Relaxed structures: LaNi2Ga

The outermost plane of La on both faces of a (10-10) film of LaNi2Ga was replaced by Y, Ce or Lu. The film has 24 atoms in its cell. They relaxed, at the in-plane lattice that an earlier step gave it.

A (10-10) film of LaNi2Ga, about 11 Å thick (on the ordered crystal's own axes), relaxed in PBEsol:
24
Lattice="4.1555 0 0 0 9.467 0 0 0 22.5979" pbc="T T F"
La 0 2.367 6.623
Ni 0 4.964 6.652
Ni 0 9.237 6.652
Ga 2.078 0.078 7.697
Ga 2.078 4.656 7.697
La 0 7.1 8.713
Ni 0 0.514 8.949
Ni 0 4.22 8.949
Ni 2.078 5.153 10.089
Ni 2.078 9.048 10.089
La 2.078 2.367 10.22
Ga 0 0 11.299
Ga 0 4.734 11.299
La 2.078 7.1 12.378
Ni 2.078 0.419 12.509
Ni 2.078 4.314 12.509
Ni 0 5.247 13.649
Ni 0 8.953 13.649
La 0 2.367 13.885
Ga 2.078 4.811 14.901
Ga 2.078 9.389 14.901
Ni 0 0.23 15.946
Ni 0 4.503 15.946
La 0 7.1 15.975

A (10-10) film of LaNi2Ga, about 11 Å thick (on the ordered crystal's own axes), relaxed in r2SCAN:
24
Lattice="4.1555 0 0 0 9.467 0 0 0 22.5979" pbc="T T F"
La 0 2.367 6.514
Ni 0 4.935 6.597
Ni 0 9.266 6.597
Ga 2.078 0.087 7.662
Ga 2.078 4.647 7.662
La 0 7.1 8.676
Ni 0 0.496 8.923
Ni 0 4.238 8.923
Ni 2.078 5.144 10.072
Ni 2.078 9.057 10.072
La 2.078 2.367 10.198
Ga 0 0 11.299
Ga 0 4.734 11.299
La 2.078 7.1 12.4
Ni 2.078 0.41 12.525
Ni 2.078 4.323 12.525
Ni 0 5.229 13.675
Ni 0 8.971 13.675
La 0 2.367 13.922
Ga 2.078 4.821 14.936
Ga 2.078 9.38 14.936
Ni 0 0.202 16.001
Ni 0 4.532 16.001
La 0 7.1 16.084

A (10-10) film of LaNi2Ga, about 11 Å thick (on the ordered crystal's own axes), with Y for the outermost La, relaxed in PBEsol:
24
Lattice="4.1555 0 0 0 9.467 0 0 0 22.3511" pbc="T T F"
Ni 0 5.111 6.573
Ni 0 9.089 6.573
Y 0 2.367 6.81
Ga 2.078 0.13 7.554
Ga 2.078 4.604 7.554
La 0 7.1 8.551
Ni 0 0.514 8.823
Ni 0 4.219 8.823
Ni 2.078 5.131 9.96
Ni 2.078 9.07 9.96
La 2.078 2.367 10.142
Ga 0 0 11.176
Ga 0 4.734 11.176
La 2.078 7.1 12.21
Ni 2.078 0.397 12.391
Ni 2.078 4.336 12.391
Ni 0 5.248 13.528
Ni 0 8.953 13.528
La 0 2.367 13.8
Ga 2.078 4.863 14.797
Ga 2.078 9.337 14.797
Y 0 7.1 15.541
Ni 0 0.378 15.778
Ni 0 4.356 15.778

A (10-10) film of LaNi2Ga, about 11 Å thick (on the ordered crystal's own axes), with Y for the outermost La, relaxed in r2SCAN:
24
Lattice="4.1555 0 0 0 9.467 0 0 0 22.3511" pbc="T T F"
Ni 0 5.096 6.513
Ni 0 9.104 6.513
Y 0 2.367 6.745
Ga 2.078 0.134 7.514
Ga 2.078 4.6 7.514
La 0 7.1 8.51
Ni 0 0.499 8.794
Ni 0 4.234 8.794
Ni 2.078 5.119 9.944
Ni 2.078 9.081 9.944
La 2.078 2.367 10.126
Ga 0 0 11.176
Ga 0 4.734 11.176
La 2.078 7.1 12.225
Ni 2.078 0.386 12.407
Ni 2.078 4.348 12.407
Ni 0 5.233 13.557
Ni 0 8.968 13.557
La 0 2.367 13.841
Ga 2.078 4.867 14.837
Ga 2.078 9.333 14.837
Y 0 7.1 15.606
Ni 0 0.363 15.838
Ni 0 4.371 15.838

A (10-10) film of LaNi2Ga, about 11 Å thick (on the ordered crystal's own axes), with Ce for the outermost La, spin-polarized, relaxed in PBEsol:
24
Lattice="4.1555 0 0 0 9.467 0 0 0 22.3511" pbc="T T F"
Ni 0 0.071 6.447
Ni 0 4.662 6.447
Ce 0 2.367 6.622
Ga 2.078 0.113 7.575
Ga 2.078 4.621 7.575
La 0 7.1 8.605
Ni 0 0.509 8.83
Ni 0 4.224 8.83
Ni 2.078 5.167 9.95
Ni 2.078 9.033 9.95
La 2.078 2.367 10.116
Ga 0 0 11.176
Ga 0 4.734 11.176
La 2.078 7.1 12.235
Ni 2.078 0.434 12.401
Ni 2.078 4.3 12.401
Ni 0 5.243 13.521
Ni 0 8.958 13.521
La 0 2.367 13.746
Ga 2.078 4.846 14.776
Ga 2.078 9.354 14.776
Ce 0 7.1 15.729
Ni 0 4.805 15.904
Ni 0 9.396 15.904

A (10-10) film of LaNi2Ga, about 11 Å thick (on the ordered crystal's own axes), with Ce for the outermost La, spin-polarized, relaxed in r2SCAN (doubtful):
24
Lattice="4.1555 0 0 0 9.467 0 0 0 22.3511" pbc="T T F"
Ni 0 0.049 6.415
Ce 0 2.367 6.415
Ni 0 4.684 6.415
Ga 2.078 0.111 7.546
Ga 2.078 4.622 7.546
La 0 7.1 8.56
Ni 0 0.484 8.804
Ni 0 4.25 8.804
Ni 2.078 5.158 9.941
Ni 2.078 9.043 9.941
La 2.078 2.367 10.088
Ga 0 0 11.176
Ga 0 4.734 11.176
La 2.078 7.1 12.263
Ni 2.078 0.425 12.411
Ni 2.078 4.309 12.411
Ni 0 5.218 13.547
Ni 0 8.983 13.547
La 0 2.367 13.791
Ga 2.078 4.845 14.805
Ga 2.078 9.356 14.805
Ni 0 4.783 15.936
Ce 0 7.1 15.936
Ni 0 9.418 15.936

A (10-10) film of LaNi2Ga, about 11 Å thick (on the ordered crystal's own axes), with Lu for the outermost La, relaxed in PBEsol:
24
Lattice="4.1555 0 0 0 9.467 0 0 0 22.3511" pbc="T T F"
Ni 0 5.042 6.554
Ni 0 9.159 6.554
Lu 0 2.367 6.903
Ga 2.078 0.143 7.551
Ga 2.078 4.591 7.551
La 0 7.1 8.539
Ni 0 0.517 8.824
Ni 0 4.217 8.824
Ni 2.078 5.136 9.957
Ni 2.078 9.065 9.957
La 2.078 2.367 10.153
Ga 0 0 11.176
Ga 0 4.734 11.176
La 2.078 7.1 12.198
Ni 2.078 0.402 12.394
Ni 2.078 4.331 12.394
Ni 0 5.25 13.527
Ni 0 8.95 13.527
La 0 2.367 13.812
Ga 2.078 4.876 14.8
Ga 2.078 9.324 14.8
Lu 0 7.1 15.448
Ni 0 0.308 15.797
Ni 0 4.425 15.797

A (10-10) film of LaNi2Ga, about 11 Å thick (on the ordered crystal's own axes), with Lu for the outermost La, relaxed in r2SCAN:
24
Lattice="4.1555 0 0 0 9.467 0 0 0 22.3511" pbc="T T F"
Ni 0 5.02 6.492
Ni 0 9.181 6.492
Lu 0 2.367 6.855
Ga 2.078 0.154 7.511
Ga 2.078 4.579 7.511
La 0 7.1 8.492
Ni 0 0.503 8.795
Ni 0 4.231 8.795
Ni 2.078 5.123 9.939
Ni 2.078 9.077 9.939
La 2.078 2.367 10.144
Ga 0 0 11.176
Ga 0 4.734 11.176
La 2.078 7.1 12.207
Ni 2.078 0.39 12.412
Ni 2.078 4.344 12.412
Ni 0 5.236 13.556
Ni 0 8.964 13.556
La 0 2.367 13.859
Ga 2.078 4.888 14.84
Ga 2.078 9.313 14.84
Lu 0 7.1 15.496
Ni 0 0.286 15.859
Ni 0 4.447 15.859
